Relaxed structures from a DFT study of Ag on Ti's site in TiO2 (P42/mnm)

They can include metastable forms and reference structures, such as a clean host or a free molecule. Learned potentials proposed many of the starting structures, and made any amorphous part.

A periodic cell (1 Ag, 128 O and 63 Ti atoms, atomic moments summing to 1 μB), relaxed in r2SCAN:
192
Lattice="-9.1927 -9.1927 0 9.1927 -9.1927 0 0 -9.1927 11.8124" pbc="T T T"
O -1.391 -15.194 0
Ti 0.009 -13.786 0
O -3.203 -12.395 -0.001
O 1.399 -12.389 -0.001
O -6.004 -10.581 0.001
O -1.399 -10.593 0
O 3.197 -10.592 -0.001
Ti 0 -9.193 -0.001
Ti 4.592 -9.202 0
O -3.196 -7.793 0
O -7.72 -7.723 0.001
O -5.977 -5.976 0
O -1.399 -5.996 -0.001
O 3.203 -5.99 0
Ti -4.596 -4.596 -0.001
Ti -0.009 -4.599 -0.001
Ti 4.597 -4.596 -0.001
O -3.216 -3.217 -0.001
O 1.391 -3.191 -0.001
Ag 0 0 -0.001
O -0.918 -17.467 1.548
Ti -2.318 -16.064 1.467
Ti 2.312 -16.076 1.486
O -3.697 -14.689 1.477
O 0.905 -14.676 1.481
O -5.496 -12.89 1.476
O -0.903 -12.891 1.473
O 3.694 -12.887 1.482
Ti -6.871 -11.511 1.469
Ti -2.299 -11.492 1.475
Ti 2.3 -11.492 1.478
Ti 6.881 -11.505 1.482
O -8.277 -10.112 1.549
O -3.698 -10.096 1.473
O 0.901 -10.093 1.473
O 5.482 -10.099 1.482
O -5.482 -8.286 1.482
O -0.901 -8.292 1.474
O 3.698 -8.289 1.473
Ti -2.299 -6.892 1.478
Ti 2.299 -6.893 1.475
O -3.694 -5.497 1.482
O 0.903 -5.494 1.474
O -0.905 -3.709 1.482
O -1.399 -10.593 2.949
Ti 0.001 -9.192 2.946
O 1.399 -7.792 2.949
Ti -0.003 -18.386 2.977
O -3.194 -16.988 2.952
O 1.405 -16.981 2.96
O -1.398 -15.191 2.952
O 3.206 -15.179 2.974
Ti -4.597 -13.79 2.971
Ti 0 -13.788 2.952
Ti 4.596 -13.789 2.954
O -7.795 -12.387 2.952
O -3.202 -12.394 2.95
O 1.396 -12.388 2.954
O 5.987 -12.398 2.972
O -5.998 -10.59 2.951
O 3.196 -10.589 2.954
O 7.787 -10.597 2.96
Ti -4.593 -9.193 2.953
Ti 4.595 -9.192 2.953
O -3.195 -7.796 2.954
O -1.395 -5.997 2.954
O 3.201 -5.992 2.951
Ti 0.002 -4.597 2.953
O 3.697 -17.488 4.429
Ti -2.295 -16.091 4.433
Ti 2.297 -16.089 4.434
O -3.697 -14.689 4.429
O 0.898 -14.689 4.429
O 5.499 -14.69 4.433
O -5.497 -12.889 4.429
O -0.901 -12.889 4.43
O 3.695 -12.887 4.434
O 8.295 -12.889 4.429
Ti -6.899 -11.487 4.432
Ti -2.299 -11.492 4.428
Ti 2.299 -11.491 4.429
Ti 6.896 -11.489 4.434
O -3.695 -10.093 4.429
O 0.902 -10.093 4.42
O 5.496 -10.09 4.429
O -0.901 -8.292 4.42
O 3.695 -8.292 4.43
Ti -2.298 -6.894 4.429
Ti 2.299 -6.893 4.429
O 0.901 -5.497 4.43
O 0.9 -19.286 4.45
O -0.902 -17.484 4.451
O -1.398 -19.783 5.913
Ti -0.001 -18.385 5.922
O -3.199 -16.986 5.906
O 1.398 -16.987 5.913
O -5.993 -15.185 5.901
O -1.398 -15.187 5.907
O 3.2 -15.186 5.91
Ti -4.597 -13.789 5.912
Ti 0 -13.789 5.906
Ti 4.597 -13.789 5.899
O -7.794 -12.391 5.906
O -3.2 -12.392 5.901
O 1.399 -12.391 5.905
O 5.993 -12.392 5.91
O -5.994 -10.591 5.906
O -1.398 -10.591 5.899
O 3.199 -10.591 5.906
Ti -4.596 -9.193 5.906
Ti 0.001 -9.193 5.889
Ti 4.596 -9.193 5.906
O -3.198 -7.794 5.905
O 1.398 -7.795 5.898
O -1.398 -5.994 5.906
Ti 0 -4.596 5.906
O -0.901 -22.081 7.381
Ti -2.299 -20.684 7.382
Ti 2.299 -20.684 7.382
O -3.695 -19.286 7.381
O 0.901 -19.286 7.391
O -5.496 -17.488 7.382
O -0.901 -17.485 7.392
O 3.696 -17.484 7.382
Ti -6.896 -16.089 7.378
Ti -2.299 -16.087 7.383
Ti 2.299 -16.085 7.383
Ti 6.899 -16.091 7.379
O -8.295 -14.689 7.382
O -3.695 -14.69 7.378
O 0.902 -14.689 7.381
O 5.497 -14.689 7.383
O -5.498 -12.888 7.378
O -0.898 -12.889 7.383
O 3.697 -12.889 7.383
Ti -2.298 -11.49 7.377
Ti 2.295 -11.487 7.379
O -3.697 -10.09 7.382
O 0.902 -10.094 7.361
O -0.9 -8.291 7.361
O -5.987 -15.18 8.839
Ti 4.598 -13.788 8.84
O -3.206 -12.399 8.838
Ti 0.003 -9.192 8.835
Ti -0.001 -22.98 8.858
O -3.201 -21.586 8.86
O 1.396 -21.581 8.857
O -1.399 -19.785 8.863
O 3.196 -19.782 8.857
Ti -4.595 -18.386 8.859
Ti 0 -18.385 8.865
Ti 4.593 -18.385 8.859
O -7.787 -16.98 8.851
O -3.196 -16.989 8.857
O 1.399 -16.985 8.862
O 5.998 -16.988 8.86
O -1.396 -15.19 8.858
O 3.202 -15.184 8.861
O 7.795 -15.191 8.859
Ti -4.596 -13.789 8.857
Ti 0 -13.79 8.86
O 1.398 -12.387 8.859
O -1.404 -10.596 8.852
O 3.194 -10.59 8.86
O 0.905 -23.869 10.329
O -0.903 -22.083 10.338
O 3.694 -22.08 10.33
Ti -2.299 -20.685 10.336
Ti 2.299 -20.686 10.333
O -3.698 -19.288 10.338
O 0.901 -19.286 10.338
O 5.482 -19.292 10.33
O -5.482 -17.479 10.329
O -0.901 -17.485 10.338
O 3.698 -17.482 10.338
O 8.277 -17.465 10.262
Ti -6.881 -16.073 10.329
Ti -2.3 -16.085 10.333
Ti 2.299 -16.085 10.336
Ti 6.872 -16.067 10.342
O -3.695 -14.691 10.329
O 0.903 -14.687 10.338
O 5.496 -14.688 10.335
O -0.905 -12.902 10.33
O 3.698 -12.889 10.335
Ti -2.312 -11.501 10.324
Ti 2.319 -11.514 10.343
O 0.919 -10.111 10.263
Ti -4.592 -18.376 11.81
O 1.399 -16.985 11.811
O 6.004 -16.997 11.811
O -1.473 -10.663 11.811

A periodic cell (52 O and 26 Ti atoms), relaxed in HSE06:
78
Lattice="9.1927 0 -2.9531 0 4.5963 -8.8593 4.5963 9.1927 0" pbc="T T T"
O 8.302 5.487 -10.334
Ti 6.894 6.894 -10.335
O 10.084 8.3 -10.338
O 8.3 10.083 -10.336
Ti 11.49 11.491 -10.335
O 10.085 12.897 -10.336
Ti 4.596 4.596 -8.86
Ti 9.193 4.597 -8.857
O 1.406 6.003 -8.86
O 6.003 6.002 -8.858
O 10.6 6.004 -8.859
O 3.19 7.786 -8.861
O 7.787 7.786 -8.859
Ti 4.596 9.193 -8.858
Ti 9.193 9.192 -8.86
O 6.003 10.6 -8.859
O 10.599 10.599 -8.858
O 7.786 12.381 -8.86
O 12.384 12.383 -8.86
O 0.891 3.704 -7.382
O 5.487 3.705 -7.383
O 3.705 5.488 -7.384
O 8.301 5.488 -7.382
Ti 2.298 6.895 -7.384
Ti 6.894 6.894 -7.382
O 5.488 8.301 -7.382
O 10.084 8.301 -7.382
O 3.705 10.085 -7.382
O 8.302 10.083 -7.383
O 12.896 10.085 -7.384
Ti 6.895 11.491 -7.381
Ti 11.49 11.491 -7.383
O 3.19 3.189 -5.907
O 7.786 3.19 -5.907
Ti 4.596 4.596 -5.907
Ti 9.193 4.596 -5.906
O 6.002 6.003 -5.905
O 10.599 6.004 -5.905
O 3.19 7.785 -5.908
O 7.787 7.786 -5.907
Ti 4.596 9.192 -5.906
Ti 9.193 9.193 -5.905
O 6.003 10.599 -5.905
O 10.599 10.6 -5.906
Ti 2.299 2.298 -4.429
Ti 6.894 2.298 -4.431
O 0.892 3.704 -4.428
O 5.487 3.706 -4.429
O 10.084 3.704 -4.43
O 3.705 5.488 -4.43
O 8.301 5.488 -4.43
Ti 2.298 6.894 -4.43
Ti 6.895 6.894 -4.431
Ti 11.491 6.894 -4.429
O 5.488 8.301 -4.43
O 10.084 8.301 -4.428
O 8.302 10.084 -4.429
O 12.898 10.085 -4.43
O 1.405 1.406 -2.952
O 6.003 1.408 -2.952
O 3.19 3.19 -2.954
O 7.786 3.189 -2.953
Ti 4.596 4.597 -2.952
Ti 9.193 4.596 -2.955
O 6.002 6.003 -2.953
O 10.599 6.003 -2.952
O 3.189 7.785 -2.953
O 7.786 7.787 -2.955
O 12.383 7.786 -2.952
Ti 4.595 9.192 -2.955
Ti 9.193 9.193 -2.952
O 3.704 0.892 -1.476
Ti 2.299 2.298 -1.477
O 5.489 3.705 -1.476
O 3.705 5.488 -1.475
Ti 6.895 6.895 -1.478
O 5.487 8.302 -1.478
Ti 0 0 0

A periodic cell (1 Ag, 52 O and 25 Ti atoms, charge +1), relaxed in HSE06:
78
Lattice="9.1927 0 -2.9531 0 4.5963 -8.8593 4.5963 9.1927 0" pbc="T T T"
Ti 6.871 6.934 -10.353
O 8.304 5.492 -10.296
O 10.105 8.303 -10.334
O 8.318 10.082 -10.338
Ti 11.48 11.492 -10.282
O 10.091 12.891 -10.33
Ti 4.629 4.618 -8.867
O 1.406 5.986 -8.861
O 6.016 5.998 -8.861
O 10.61 6.002 -8.854
O 3.181 7.762 -8.866
O 7.803 7.782 -8.862
Ti 4.571 9.194 -8.868
O 6.01 10.588 -8.864
O 10.61 10.598 -8.853
O 7.795 12.378 -8.862
Ti 9.194 4.597 -8.802
Ti 9.203 9.145 -8.848
O 12.389 12.38 -8.843
O 5.497 3.7 -7.38
O 3.72 5.49 -7.381
O 8.309 5.489 -7.373
Ti 2.322 6.887 -7.35
Ti 6.896 6.897 -7.369
O 5.495 8.296 -7.391
O 10.097 8.298 -7.383
O 3.708 10.075 -7.383
O 8.312 10.078 -7.386
O 12.905 10.08 -7.388
Ti 6.938 11.461 -7.416
Ti 11.495 11.486 -7.36
O 0.904 3.69 -7.344
O 3.2 3.19 -5.916
O 7.801 3.187 -5.898
Ti 4.592 4.584 -5.922
Ti 9.182 4.58 -5.873
O 6.013 5.999 -5.904
O 10.61 6.008 -5.9
O 3.202 7.78 -5.912
O 7.796 7.787 -5.908
Ti 4.616 9.202 -5.936
Ti 9.211 9.202 -5.891
O 6.008 10.599 -5.915
O 10.609 10.595 -5.896
Ti 2.301 2.302 -4.453
Ti 11.492 6.902 -4.464
O 12.904 10.096 -4.471
Ti 6.872 2.327 -4.392
O 0.905 3.704 -4.424
O 5.497 3.707 -4.426
O 10.103 3.711 -4.43
O 3.712 5.486 -4.43
O 8.315 5.489 -4.421
Ti 2.307 6.89 -4.429
Ti 6.905 6.891 -4.44
O 5.501 8.297 -4.438
O 10.089 8.295 -4.43
O 8.313 10.084 -4.432
O 1.419 1.406 -2.969
O 6.013 1.407 -2.951
O 3.2 3.187 -2.958
Ti 4.608 4.634 -2.963
O 6.007 6.003 -2.951
O 3.198 7.781 -2.958
O 7.795 7.787 -2.951
Ti 4.617 9.197 -3.007
Ti 9.182 9.173 -2.952
O 7.799 3.195 -2.949
Ti 9.251 4.606 -2.944
O 10.628 6.022 -2.945
O 12.405 7.798 -2.948
O 3.72 0.894 -1.481
Ti 2.332 2.301 -1.524
O 5.493 3.703 -1.474
O 3.705 5.481 -1.478
Ti 6.947 6.854 -1.462
O 5.507 8.29 -1.517
Ag 4.607 9.191 -0.006

A periodic cell (1 Ag, 52 O and 25 Ti atoms, net moment 1 μB), relaxed in HSE06:
78
Lattice="9.1927 0 -2.9531 0 4.5963 -8.8593 4.5963 9.1927 0" pbc="T T T"
O 8.289 5.508 -10.272
Ti 6.862 6.937 -10.34
O 10.098 8.305 -10.317
O 8.298 10.081 -10.324
Ti 11.472 11.477 -10.319
O 10.075 12.89 -10.318
Ag 0.007 4.601 -8.851
Ti 4.631 4.61 -8.854
Ti 9.192 4.598 -8.856
O 6.003 6.008 -8.854
O 10.613 6.011 -8.854
O 1.499 6.084 -8.854
O 3.223 7.821 -8.855
O 7.794 7.787 -8.852
O 6.005 10.615 -8.852
O 7.792 12.396 -8.851
Ti 4.596 9.206 -8.842
Ti 9.221 9.168 -8.849
O 10.588 10.585 -8.832
O 12.373 12.379 -8.849
O 5.492 3.709 -7.374
O 3.724 5.505 -7.367
O 8.299 5.491 -7.37
Ti 2.328 6.905 -7.367
Ti 6.919 6.904 -7.374
O 5.5 8.317 -7.381
O 10.089 8.296 -7.373
O 3.708 10.085 -7.37
O 8.299 10.085 -7.373
O 12.906 10.093 -7.378
Ti 6.944 11.465 -7.388
Ti 11.512 11.483 -7.374
O 0.907 3.687 -7.316
O 3.204 3.201 -5.903
O 7.785 3.19 -5.899
Ti 4.594 4.596 -5.91
Ti 9.185 4.598 -5.897
O 6.009 6.012 -5.896
O 10.588 5.994 -5.914
O 3.211 7.805 -5.883
O 7.79 7.787 -5.9
Ti 4.605 9.196 -5.898
Ti 9.203 9.2 -5.884
O 6.015 10.609 -5.897
O 10.596 10.598 -5.893
O 12.892 10.112 -4.479
Ti 2.279 2.311 -4.425
Ti 6.858 2.335 -4.408
O 0.893 3.705 -4.418
O 5.502 3.714 -4.423
O 10.092 3.714 -4.426
O 3.71 5.503 -4.424
O 8.299 5.482 -4.416
Ti 2.3 6.895 -4.421
Ti 6.877 6.894 -4.423
Ti 11.474 6.895 -4.434
O 5.5 8.308 -4.426
O 10.076 8.294 -4.429
O 8.307 10.089 -4.423
O 3.212 3.214 -2.964
Ti 9.207 4.598 -2.952
O 1.426 1.421 -2.947
O 6.008 1.403 -2.945
O 7.794 3.183 -2.944
Ti 4.576 4.626 -2.946
O 6.006 6.013 -2.944
O 10.576 5.978 -2.941
O 12.301 7.715 -2.943
O 3.186 7.788 -2.941
O 7.796 7.791 -2.942
Ti 4.605 9.198 -2.941
Ti 9.166 9.19 -2.942
O 3.725 0.909 -1.478
Ti 2.326 2.325 -1.479
O 5.501 3.719 -1.473
O 3.701 5.494 -1.48
Ti 6.939 6.862 -1.458
O 5.51 8.291 -1.525

A periodic cell (1 Ag, 52 O and 25 Ti atoms, charge -1, net moment 2 μB), relaxed in HSE06:
78
Lattice="9.1927 0 -2.9531 0 4.5963 -8.8593 4.5963 9.1927 0" pbc="T T T"
Ti 6.891 6.895 -10.344
O 10.087 8.293 -10.327
O 8.302 10.07 -10.339
Ti 11.481 11.475 -10.333
O 10.079 12.893 -10.322
O 8.24 5.548 -10.171
Ag 0.002 4.596 -8.859
Ti 4.616 4.617 -8.857
Ti 9.194 4.594 -8.862
O 10.609 6.009 -8.856
O 1.481 6.065 -8.859
O 3.217 7.812 -8.859
Ti 4.598 9.186 -8.853
Ti 9.195 9.181 -8.858
O 6 10.617 -8.858
O 10.581 10.587 -8.852
O 7.776 12.394 -8.86
O 12.368 12.377 -8.859
O 5.971 6.022 -8.841
O 7.773 7.808 -8.842
O 5.483 3.709 -7.394
O 3.704 5.491 -7.371
O 8.295 5.499 -7.358
Ti 2.309 6.9 -7.372
Ti 6.914 6.898 -7.377
O 5.494 8.312 -7.387
O 10.086 8.295 -7.38
O 3.706 10.091 -7.38
O 8.302 10.077 -7.38
O 12.896 10.095 -7.411
Ti 6.911 11.49 -7.384
Ti 11.502 11.483 -7.388
O 0.951 3.64 -7.216
O 3.225 3.177 -5.89
O 7.764 3.211 -5.928
Ti 4.598 4.583 -5.909
Ti 9.185 4.593 -5.909
O 6.003 6 -5.906
O 10.59 5.992 -5.916
O 3.203 7.796 -5.895
O 7.79 7.788 -5.906
Ti 4.608 9.197 -5.903
Ti 9.2 9.206 -5.902
O 6.029 10.577 -5.884
O 10.568 10.611 -5.922
O 12.842 10.148 -4.595
O 5.498 8.29 -4.454
Ti 2.294 2.305 -4.425
Ti 6.884 2.298 -4.428
O 0.897 3.694 -4.401
O 5.491 3.712 -4.432
O 10.087 3.698 -4.432
O 3.707 5.493 -4.432
O 8.299 5.476 -4.425
Ti 2.303 6.895 -4.428
Ti 6.88 6.892 -4.437
Ti 11.484 6.886 -4.439
O 10.089 8.298 -4.441
O 8.31 10.08 -4.418
O 1.425 1.411 -2.952
O 6.018 1.394 -2.952
O 3.212 3.202 -2.96
O 7.793 3.171 -2.954
Ti 4.6 4.607 -2.953
Ti 9.195 4.6 -2.958
O 6.021 5.98 -2.969
O 10.577 5.976 -2.953
O 12.312 7.723 -2.952
O 3.184 7.779 -2.956
O 7.822 7.767 -2.97
Ti 9.176 9.17 -2.954
Ti 4.604 9.194 -2.948
O 5.553 8.24 -1.641
O 3.714 0.895 -1.49
Ti 2.313 2.314 -1.479
O 5.491 3.719 -1.473
O 3.706 5.495 -1.485
Ti 6.902 6.888 -1.468

A periodic cell (1 Ag, 52 O and 25 Ti atoms, charge -2, net moment 1 μB), relaxed in HSE06:
78
Lattice="9.1927 0 -2.9531 0 4.5963 -8.8593 4.5963 9.1927 0" pbc="T T T"
Ti 6.923 6.863 -10.352
O 10.083 8.291 -10.324
O 8.289 10.066 -10.337
Ti 11.49 11.465 -10.348
O 10.075 12.889 -10.321
O 8.254 5.535 -10.177
Ag 0.002 4.596 -8.859
Ti 4.617 4.639 -8.86
Ti 9.219 4.567 -8.867
O 10.613 6.013 -8.858
O 1.526 6.105 -8.857
O 3.238 7.841 -8.857
Ti 4.62 9.167 -8.857
Ti 9.191 9.192 -8.859
O 5.996 10.632 -8.853
O 10.566 10.582 -8.852
O 7.769 12.403 -8.855
O 12.361 12.38 -8.87
O 5.974 6.019 -8.844
O 7.778 7.798 -8.845
O 5.477 3.717 -7.406
O 3.702 5.492 -7.368
O 8.3 5.508 -7.357
Ti 2.302 6.917 -7.375
Ti 6.943 6.89 -7.372
O 5.504 8.313 -7.394
O 10.088 8.294 -7.378
O 3.717 10.098 -7.376
O 8.298 10.057 -7.381
O 12.893 10.106 -7.435
Ti 6.906 11.496 -7.378
Ti 11.488 11.496 -7.399
O 1.019 3.578 -7.071
O 7.734 3.251 -5.958
O 3.269 3.152 -5.863
Ti 4.59 4.573 -5.908
Ti 9.176 4.588 -5.909
O 6.005 6 -5.908
O 10.584 5.986 -5.924
O 3.21 7.802 -5.887
O 7.788 7.788 -5.903
Ti 4.618 9.201 -5.903
Ti 9.205 9.215 -5.904
O 6.059 10.537 -5.854
O 10.525 10.636 -5.948
O 12.775 10.21 -4.74
O 5.493 8.28 -4.454
Ti 2.307 2.292 -4.413
Ti 6.888 2.292 -4.434
O 0.901 3.682 -4.376
O 5.495 3.731 -4.431
O 10.077 3.69 -4.436
O 3.705 5.495 -4.434
O 8.29 5.476 -4.418
Ti 2.302 6.894 -4.429
Ti 6.851 6.899 -4.44
Ti 11.491 6.87 -4.436
O 10.091 8.296 -4.444
O 8.316 10.072 -4.405
O 6.025 1.386 -2.957
O 3.228 3.206 -2.96
O 7.797 3.156 -2.959
Ti 4.604 4.596 -2.952
Ti 9.173 4.621 -2.954
O 10.556 5.948 -2.955
O 6.016 5.99 -2.966
O 12.267 7.683 -2.955
O 3.181 7.775 -2.954
O 7.82 7.769 -2.967
Ti 9.177 9.149 -2.952
O 1.433 1.408 -2.942
Ti 4.576 9.221 -2.944
O 5.54 8.253 -1.635
O 3.718 0.899 -1.49
Ti 2.304 2.323 -1.464
O 5.504 3.722 -1.475
O 3.71 5.498 -1.488
Ti 6.871 6.925 -1.46

A periodic cell (1 Ag, 52 O and 25 Ti atoms, charge -3), relaxed in HSE06:
78
Lattice="9.1927 0 -2.9531 0 4.5963 -8.8593 4.5963 9.1927 0" pbc="T T T"
Ti 11.487 11.467 -10.361
Ti 6.915 6.858 -10.342
O 10.08 8.279 -10.317
O 8.299 10.053 -10.342
O 10.079 12.896 -10.31
O 8.181 5.6 -10.04
Ag 0.002 4.596 -8.859
Ti 4.605 4.636 -8.853
Ti 9.199 4.595 -8.881
O 10.613 6.012 -8.852
O 1.554 6.12 -8.858
O 3.248 7.86 -8.855
Ti 4.622 9.187 -8.856
Ti 9.178 9.192 -8.857
O 6 10.636 -8.855
O 7.773 12.404 -8.858
O 12.36 12.378 -8.864
O 5.922 6.049 -8.816
O 7.748 7.844 -8.818
O 10.564 10.583 -8.844
O 5.477 3.719 -7.407
O 3.693 5.488 -7.36
Ti 2.302 6.911 -7.39
Ti 6.924 6.897 -7.377
O 5.498 8.325 -7.385
O 10.087 8.289 -7.375
O 3.712 10.107 -7.374
O 8.303 10.066 -7.375
O 12.895 10.106 -7.433
Ti 6.883 11.52 -7.37
Ti 11.499 11.49 -7.404
O 8.295 5.508 -7.342
O 1.01 3.59 -7.084
O 7.735 3.247 -5.956
O 3.268 3.154 -5.864
Ti 4.596 4.569 -5.899
Ti 9.183 4.587 -5.916
O 6.004 6.002 -5.909
O 10.584 5.983 -5.928
O 3.21 7.806 -5.884
O 7.789 7.787 -5.903
Ti 4.609 9.201 -5.895
Ti 9.202 9.219 -5.913
O 6.059 10.541 -5.856
O 10.526 10.634 -5.948
O 12.783 10.198 -4.728
O 5.498 8.281 -4.469
O 10.1 8.301 -4.452
Ti 2.298 2.298 -4.409
Ti 6.911 2.267 -4.441
O 0.898 3.683 -4.379
O 5.49 3.723 -4.436
O 10.082 3.682 -4.438
O 3.707 5.499 -4.436
O 8.295 5.464 -4.426
Ti 2.303 6.894 -4.429
Ti 6.872 6.891 -4.436
Ti 11.491 6.874 -4.42
O 8.316 10.07 -4.405
O 6.021 1.384 -2.953
O 3.229 3.206 -2.967
O 7.793 3.152 -2.956
Ti 4.617 4.597 -2.953
Ti 9.171 4.598 -2.956
O 6.045 5.944 -2.993
O 10.545 5.928 -2.957
O 7.871 7.739 -2.995
O 12.239 7.669 -2.953
O 3.18 7.776 -2.96
Ti 9.187 9.152 -2.957
O 1.433 1.41 -2.947
Ti 4.598 9.192 -2.93
O 5.612 8.188 -1.771
O 3.714 0.893 -1.501
Ti 2.306 2.322 -1.451
O 5.494 3.736 -1.47
O 3.713 5.51 -1.494
Ti 6.878 6.927 -1.469

A periodic cell (1 Ag, 52 O and 25 Ti atoms, charge -1), relaxed in HSE06:
78
Lattice="9.1927 0 -2.9531 0 4.5963 -8.8593 4.5963 9.1927 0" pbc="T T T"
O 8.279 5.513 -10.256
Ti 6.861 6.929 -10.34
O 10.086 8.299 -10.313
O 8.284 10.069 -10.321
Ti 11.461 11.457 -10.347
O 10.067 12.884 -10.316
Ag 0.006 4.603 -8.852
Ti 4.629 4.607 -8.854
Ti 9.198 4.603 -8.885
O 10.622 6.015 -8.859
O 1.596 6.171 -8.851
O 3.273 7.879 -8.851
O 12.362 12.372 -8.859
O 5.996 6.011 -8.85
O 7.786 7.784 -8.849
Ti 4.617 9.216 -8.827
Ti 9.22 9.17 -8.85
O 6.013 10.637 -8.848
O 10.569 10.568 -8.814
O 7.792 12.404 -8.847
O 5.494 3.711 -7.378
O 3.732 5.512 -7.366
O 8.287 5.491 -7.372
Ti 2.341 6.929 -7.382
Ti 6.922 6.9 -7.368
O 5.517 8.326 -7.371
O 10.079 8.291 -7.369
O 3.715 10.096 -7.357
O 8.292 10.079 -7.369
O 12.91 10.105 -7.379
Ti 6.945 11.474 -7.369
Ti 11.519 11.481 -7.394
O 0.917 3.683 -7.299
O 3.213 3.205 -5.897
O 7.777 3.188 -5.907
Ti 4.594 4.594 -5.914
Ti 9.185 4.601 -5.915
O 6.004 6.012 -5.897
O 10.576 5.977 -5.937
O 3.225 7.823 -5.86
O 7.795 7.788 -5.9
Ti 4.603 9.191 -5.881
Ti 9.203 9.203 -5.88
O 6.024 10.612 -5.888
O 10.588 10.594 -5.899
O 12.883 10.117 -4.497
Ti 2.271 2.312 -4.407
Ti 6.858 2.326 -4.427
O 0.889 3.694 -4.417
O 5.508 3.72 -4.428
O 10.085 3.704 -4.439
O 3.72 5.507 -4.428
O 8.282 5.474 -4.426
Ti 2.299 6.892 -4.423
Ti 6.875 6.897 -4.428
Ti 11.462 6.874 -4.418
O 5.511 8.308 -4.423
O 10.068 8.287 -4.431
O 8.306 10.087 -4.418
O 3.233 3.231 -2.983
Ti 9.186 4.588 -2.967
O 1.437 1.427 -2.937
O 6.008 1.396 -2.948
O 7.786 3.162 -2.948
Ti 4.577 4.621 -2.942
O 10.525 5.919 -2.944
O 6.014 6.016 -2.947
O 12.205 7.628 -2.946
O 3.176 7.782 -2.938
O 7.804 7.788 -2.945
Ti 4.599 9.192 -2.912
Ti 9.169 9.194 -2.942
O 3.734 0.915 -1.48
Ti 2.338 2.348 -1.453
O 5.516 3.73 -1.474
O 3.713 5.5 -1.484
Ti 6.939 6.869 -1.459
O 5.521 8.286 -1.54

A periodic cell (52 O and 26 Ti atoms), relaxed in DD-RSH-CAM:
78
Lattice="9.1927 0 -2.9531 0 4.5963 -8.8593 4.5963 9.1927 0" pbc="T T T"
O 8.303 5.486 -10.337
Ti 6.895 6.896 -10.338
O 10.083 8.304 -10.334
O 8.305 10.083 -10.335
Ti 11.491 11.492 -10.337
O 10.081 12.9 -10.336
Ti 4.597 4.598 -8.858
Ti 9.191 4.596 -8.862
O 1.409 6.005 -8.857
O 6.005 6.006 -8.86
O 10.6 6.004 -8.858
O 3.188 7.784 -8.859
O 7.784 7.784 -8.861
Ti 4.596 9.193 -8.861
Ti 9.191 9.193 -8.858
O 6.003 10.6 -8.858
O 10.602 10.602 -8.859
O 7.786 12.382 -8.86
O 12.38 12.379 -8.859
O 0.89 3.707 -7.383
O 5.486 3.707 -7.382
O 3.708 5.486 -7.381
O 8.304 5.485 -7.383
Ti 2.298 6.894 -7.381
Ti 6.895 6.895 -7.384
O 5.485 8.303 -7.383
O 10.083 8.303 -7.383
O 3.707 10.081 -7.383
O 8.303 10.083 -7.382
O 12.901 10.081 -7.381
Ti 6.894 11.491 -7.385
Ti 11.491 11.49 -7.382
O 3.188 3.188 -5.908
O 7.784 3.187 -5.906
Ti 4.597 4.597 -5.905
Ti 9.192 4.596 -5.906
O 6.006 6.006 -5.906
O 10.6 6.004 -5.906
O 3.189 7.785 -5.906
O 7.783 7.783 -5.906
Ti 4.597 9.194 -5.906
Ti 9.192 9.192 -5.908
O 6.005 10.602 -5.906
O 10.601 10.601 -5.904
Ti 2.298 2.299 -4.43
Ti 6.895 2.298 -4.427
O 0.888 3.708 -4.431
O 5.486 3.706 -4.43
O 10.082 3.708 -4.429
O 3.706 5.486 -4.429
O 8.304 5.486 -4.429
Ti 2.298 6.894 -4.43
Ti 6.894 6.894 -4.428
Ti 11.491 6.895 -4.431
O 5.485 8.304 -4.429
O 10.081 8.303 -4.431
O 8.303 10.082 -4.431
O 12.899 10.082 -4.429
O 1.409 1.41 -2.953
O 6.003 1.407 -2.953
O 3.187 3.187 -2.953
O 7.786 3.189 -2.954
Ti 4.598 4.596 -2.954
Ti 9.193 4.596 -2.951
O 6.005 6.005 -2.952
O 10.601 6.005 -2.953
O 3.189 7.785 -2.955
O 7.784 7.783 -2.952
O 12.381 7.784 -2.955
Ti 4.598 9.193 -2.95
Ti 9.192 9.191 -2.954
O 3.708 0.889 -1.477
Ti 2.298 2.297 -1.475
O 5.485 3.706 -1.478
O 3.706 5.485 -1.478
Ti 6.894 6.893 -1.474
O 5.486 8.303 -1.475
Ti 0 0 0
